Orthorhombic ErCoSn from first principles

The starting structure is Materials Project mp-11851.

VASP relaxed the atoms and the lattice in PBE, with PBE PAW potentials (Co, Sn_d, Er_3), a 520 eV cutoff, Gaussian smearing of 0.1 eV and 6×4×2 k-points along the computed cell's own vectors. The spins are collinear and spin–orbit coupling is left out, so no moment has an orbital part. An atom's moment is the part within a sphere round it, so the atoms' moments needn't add up to the cell's. In a test, a search of spin orders like the one below ended with antiparallel spins for three in four known antiferromagnets, and with parallel ones for seven in eight ferromagnets.

Computing times, on virtual CPUs of a shared Intel Xeon server
Method | k-points | Work | Runs | Total CPU time
PBE (VASP) | 6×4×2 | 1 cell of 24 atoms, relaxed | 8 | 16 h
A total includes any relaxation, mostly from another method's geometry, and further runs for band edges, spin states, other properties or references, whose cells and meshes can differ.

The 4f electrons of Er are frozen in the core, as in Er³⁺, so no computed moment includes theirs. By Hund's rules the free ion has 9 μB, from spin and orbit together, and a crystal's field can lower that. The PBE formation energy is against the pure elements, each relaxed by the same method, and has no fitted corrections. In a test on known compounds, such values lay typically 0.05 eV per atom from measured enthalpies, and over 0.18 in one case of ten. It doesn't show whether the crystal is stable against other compounds.

Property | Method and value
Net spin moment of the 24-atom cell, without the 4f electrons of Er | PBE gives 0.00 μB
Formation energy | PBE gives −0.487 eV/atom
Volume | PBE gives 19.99 Å³ per atom

In PBE the state given has antiparallel spins that cancel, and no gap or one of under 0.1 eV. Its spins started with sizes of 2.5 μB on Co. The cell was doubled to hold this order. The crystal was first relaxed from a start with parallel spins, and two other patterns of signs were then tried at that geometry. The lower lay 2 meV per atom of Co below the first state, so it was relaxed in its turn and is the one given. The first had parallel spins, with a net moment of 1.60 μB for this cell. So small a difference leaves the true order open. The relaxation kept the symmetry of the atoms and their starting spins. Any distortions of under 0.02 Å were then averaged out.

The crystal is orthorhombic (Pnma). Its 24-atom cell in POSCAR format:
ErCoSn
1.0
0 -4.5681 0
-7.1878 0 0
0 0 -14.6108
Co Sn Er
8 8 8
Direct
0.25 0.6594 0.971
0.75 0.3406 0.529
0.25 0.1594 0.779
0.75 0.8406 0.721
0.25 0.6594 0.471
0.75 0.3406 0.029
0.25 0.1594 0.279
0.75 0.8406 0.221
0.25 0.7965 0.804
0.75 0.7035 0.554
0.75 0.2035 0.696
0.25 0.2965 0.946
0.25 0.7965 0.304
0.75 0.7035 0.054
0.75 0.2035 0.196
0.25 0.2965 0.446
0.75 0.0225 0.899
0.75 0.5225 0.851
0.25 0.4775 0.649
0.25 0.9775 0.601
0.75 0.0225 0.399
0.75 0.5225 0.351
0.25 0.4775 0.149
0.25 0.9775 0.101

Spin moments in μB, without the 4f electrons of Er, in the same order of atoms:
PBE: 0.37 −0.44 0.37 0.44 −0.37 0.44 −0.37 −0.44 0.00 0.00 0.00 0.00 0.00 0.00 0.00 0.00 −0.04 −0.04 0.00 0.00 0.04 0.04 0.00 0.00

The measured lattice constant a is 7.102 Å (Bażela et al., 1994), while PBE gives 7.188 Å. The measured lattice constant b is 4.496 Å (Bażela et al., 1994), while PBE gives 4.568 Å. The measured lattice constant c is 7.446 Å (Bażela et al., 1994), while PBE gives 7.305 Å.